Relaxed structures: InPO4

Films of InPO4 with (100) faces were cut to different thicknesses. Each has the bulk's composition, and bare surfaces. Indices refer to the conventional cell of the ordered crystal (I-4). The in-plane lattice was held at the bulk's, and all atoms relaxed.

The (100) surface of InPO4 (I-4), 5.2 Å film, relaxed in PBEsol (VASP):
12
Lattice="7.671 0 0 0 5.2207 0 0 0 17.6964" pbc="T T F"
O 0.645 0.116 7.332
O 3.262 4.965 7.396
P 2.008 0.406 8.029
O 2.165 1.922 8.189
O 5.686 3.023 8.286
In 3.494 3.393 8.761
In 7.33 4.438 8.936
O 1.85 4.808 9.41
O 6 0.688 9.508
P 5.843 2.205 9.667
O 7.098 2.866 10.301
O 4.48 2.495 10.364

The (100) surface of InPO4 (I-4), 7.8 Å film, relaxed in PBEsol (VASP):
18
Lattice="7.671 0 0 0 5.2207 0 0 0 20.3017" pbc="T T F"
O 1.818 2.08 7.357
O 3.243 5.196 7.575
P 2.113 0.821 8.184
O 0.976 4.99 8.462
In 2.901 3.427 8.595
O 4.899 3.386 9.097
O 6.607 1.63 9.365
O 2.521 1.424 9.588
In 7.435 0 10.151
P 5.696 2.61 10.151
O 2.521 3.797 10.713
O 6.607 3.591 10.937
O 4.899 1.834 11.205
In 2.901 1.794 11.707
O 0.976 0.231 11.84
P 2.113 4.4 12.117
O 3.243 0.025 12.727
O 1.818 3.14 12.945
